Relaxed structures: YScIn2N4

In YScIn2N4, one Y atom in 4 was replaced by Zr or Ba. All runs used one cell of 32 atoms, in which the atoms and the lattice relaxed.

Zr substituting for Y in YScIn2N4 (R3m), 1 in 4, relaxed in PBEsol (VASP):
{"group": "R3m", "cell": {"a": 6.589, "c": 31.901}, "sites": [["In", "3a", 0, 0, 0.0015], ["In", "3a", 0, 0, 0.2506], ["In", "9b", 0.0005, 0.5003, 0.0015], ["In", "9b", 0.0006, 0.5003, 0.2504], ["N", "3a", 0, 0, 0.1215], ["N", "3a", 0, 0, 0.3766], ["N", "3a", 0, 0, 0.6262], ["N", "3a", 0, 0, 0.8762], ["N", "9b", 0.0018, 0.5009, 0.3774], ["N", "9b", 0.0133, 0.5066, 0.1233], ["N", "9b", 0.1673, 0.3346, 0.9591], ["N", "9b", 0.1725, 0.3449, 0.2076], ["Sc", "3a", 0, 0, 0.7483], ["Sc", "9b", 0.0005, 0.5003, 0.7487], ["Y", "9b", 0.167, 0.3339, 0.8328], ["Zr", "3a", 0, 0, 0.4967]]}

Ba substituting for Y in YScIn2N4 (R3m), 1 in 4, spin-polarized, relaxed in PBEsol (VASP):
{"group": "R3m", "cell": {"a": 6.675, "c": 32.324}, "sites": [["Ba", "3a", 0, 0, 0.9992], ["In", "3a", 0, 0, 0.2472], ["In", "3a", 0, 0, 0.4988], ["In", "9b", 0.0016, 0.5008, 0.4987], ["In", "9b", 0.0016, 0.5008, 0.249], ["N", "3a", 0, 0, 0.1227], ["N", "3a", 0, 0, 0.378], ["N", "3a", 0, 0, 0.6252], ["N", "3a", 0, 0, 0.8731], ["N", "9b", 0.0043, 0.5022, 0.1238], ["N", "9b", 0.0194, 0.5097, 0.3814], ["N", "9b", 0.1681, 0.3363, 0.206], ["N", "9b", 0.1768, 0.3536, 0.9536], ["Sc", "3a", 0, 0, 0.7528], ["Sc", "9b", 0.1673, 0.3345, 0.0867], ["Y", "9b", 0.1672, 0.3344, 0.335]]}
